Crystal record: Ti6TaIn5 (Cmmm)

The starting structure is a calculated one from the Alexandria database (agm006067660).

The geometry is from r2SCAN (our DFT code, 500 eV cutoff) under symmetry constraints. Single-point runs followed with PBEsol+SOC (GPAW). Values from PBEsol (our DFT code) and the machine-learned potential PET-OMat-S follow a separate relaxation.

Computing times, on virtual CPUs of a shared AMD EPYC server
Method | k-points | One run
r2SCAN (our DFT code) | 7×7×4 | 98 s on 1 CPU
r2SCAN (VASP) | 7×7×4 | not given
PBEsol (our DFT code) | 7×7×4 | 62 s on 1 CPU
PBEsol+SOC (GPAW) | 7×7×4 | not given
r2SCAN+SOC (our DFT code) | 7×7×4 | 2.1 min on 8 CPUs
HSE06 (our DFT code) | 7×7×4 | 2.4 min on 8 CPUs
PET-OMat-S | n/a | under 1 s on 1 CPU
One run is the wall time to compute the 12-atom cell from scratch, at fixed geometry with those k-points, plus any analysis of its bands, orbitals and charges, which differs between methods.

The density of states is a broadened average over interpolated bands, and can be 20% or more from the value at the Fermi level itself. The k-mesh alone can make changes of about 3% in the density of states, so its trend here is hardly resolved.

Orthorhombic, Cmmm (No. 65), with a = 4.321 Å, b = 13.170 Å, c = 7.890 Å
Ti 4k (0, 0, 0.240), 8n (0, 0.3360, 0.241)
In 2c (0, 1/2, 1/2), 4i (0, 0.1626, 0), 4j (0, 0.1682, 1/2)
Ta 2b (0, 1/2, 0)

At 0 K, PBEsol finds no imaginary vibration at the zone centre.

Method | Formation energy (eV/atom) | Bulk modulus (GPa) | Density of states within 0.4 eV of E_F (states/eV per atom) | Shear modulus (GPa)
r2SCAN | −0.197 | n/a | 0.86 | n/a
PBEsol | −0.174 | 114 | 0.91 | 39
PBEsol+SOC | n/a | n/a | 0.96 | n/a
PET-OMat-S | −0.125 | 100 | n/a | 34